Relaxed structures: SrPtGa6

In SrPtGa6, every Pt atom was replaced by Ni or Au. Each began in the structure of SrPtGa6, and the atoms and the lattice relaxed within its symmetry.

SrPtGa6 (P4/mmm), relaxed in LDA (GPAW):
{"group": "P4/mmm", "cell": {"a": 4.322, "c": 8.01}, "sites": [["Ga", "2h", 0.5, 0.5, 0.1521], ["Ga", "4i", 0, 0.5, 0.3299], ["Pt", "1b", 0, 0, 0.5], ["Sr", "1a", 0, 0, 0]]}

SrPtGa6 (P4/mmm), relaxed in rSCAN (GPAW):
{"group": "P4/mmm", "cell": {"a": 4.387, "c": 8.092}, "sites": [["Ga", "2h", 0.5, 0.5, 0.1534], ["Ga", "4i", 0, 0.5, 0.3313], ["Pt", "1b", 0, 0, 0.5], ["Sr", "1a", 0, 0, 0]]}

SrPtGa6 (P4/mmm), relaxed in MS-PBEl (VASP):
{"group": "P4/mmm", "cell": {"a": 4.405, "c": 8.099}, "sites": [["Ga", "2h", 0.5, 0.5, 0.1547], ["Ga", "4i", 0, 0.5, 0.3315], ["Pt", "1b", 0, 0, 0.5], ["Sr", "1a", 0, 0, 0]]}

SrPtGa6 (P4/mmm), relaxed in optB88-vdW (SIESTA):
{"group": "P4/mmm", "cell": {"a": 4.478, "c": 8.194}, "sites": [["Ga", "2h", 0.5, 0.5, 0.1529], ["Ga", "4i", 0, 0.5, 0.3298], ["Pt", "1b", 0, 0, 0.5], ["Sr", "1a", 0, 0, 0]]}

SrNiGa6 (P4/mmm), relaxed in r2SCAN (VASP):
{"group": "P4/mmm", "cell": {"a": 4.276, "c": 7.991}, "sites": [["Ga", "2h", 0.5, 0.5, 0.1551], ["Ga", "4i", 0, 0.5, 0.3391], ["Ni", "1b", 0, 0, 0.5], ["Sr", "1a", 0, 0, 0]]}

SrNiGa6 (P4/mmm), relaxed in LDA (GPAW):
{"group": "P4/mmm", "cell": {"a": 4.2, "c": 7.945}, "sites": [["Ga", "2h", 0.5, 0.5, 0.1534], ["Ga", "4i", 0, 0.5, 0.3388], ["Ni", "1b", 0, 0, 0.5], ["Sr", "1a", 0, 0, 0]]}

SrNiGa6 (P4/mmm), relaxed in optB88-vdW (SIESTA):
{"group": "P4/mmm", "cell": {"a": 4.362, "c": 8.112}, "sites": [["Ga", "2h", 0.5, 0.5, 0.1544], ["Ga", "4i", 0, 0.5, 0.338], ["Ni", "1b", 0, 0, 0.5], ["Sr", "1a", 0, 0, 0]]}

SrAuGa6 (P4/mmm), relaxed in PBEsol (VASP):
{"group": "P4/mmm", "cell": {"a": 4.481, "c": 7.901}, "sites": [["Au", "1b", 0, 0, 0.5], ["Ga", "2h", 0.5, 0.5, 0.1559], ["Ga", "4i", 0, 0.5, 0.3249], ["Sr", "1a", 0, 0, 0]]}

SrAuGa6 (P4/mmm), relaxed in LDA (GPAW):
{"group": "P4/mmm", "cell": {"a": 4.439, "c": 7.862}, "sites": [["Au", "1b", 0, 0, 0.5], ["Ga", "2h", 0.5, 0.5, 0.1553], ["Ga", "4i", 0, 0.5, 0.3241], ["Sr", "1a", 0, 0, 0]]}

SrAuGa6 (P4/mmm), relaxed in rSCAN (GPAW):
{"group": "P4/mmm", "cell": {"a": 4.52, "c": 7.925}, "sites": [["Au", "1b", 0, 0, 0.5], ["Ga", "2h", 0.5, 0.5, 0.1571], ["Ga", "4i", 0, 0.5, 0.3256], ["Sr", "1a", 0, 0, 0]]}

SrAuGa6 (P4/mmm), relaxed in MS-PBEl (VASP):
{"group": "P4/mmm", "cell": {"a": 4.49, "c": 8.025}, "sites": [["Au", "1b", 0, 0, 0.5], ["Ga", "2h", 0.5, 0.5, 0.1573], ["Ga", "4i", 0, 0.5, 0.3287], ["Sr", "1a", 0, 0, 0]]}

SrAuGa6 (P4/mmm), relaxed in optB88-vdW (SIESTA):
{"group": "P4/mmm", "cell": {"a": 4.64, "c": 7.988}, "sites": [["Au", "1b", 0, 0, 0.5], ["Ga", "2h", 0.5, 0.5, 0.1575], ["Ga", "4i", 0, 0.5, 0.3237], ["Sr", "1a", 0, 0, 0]]}
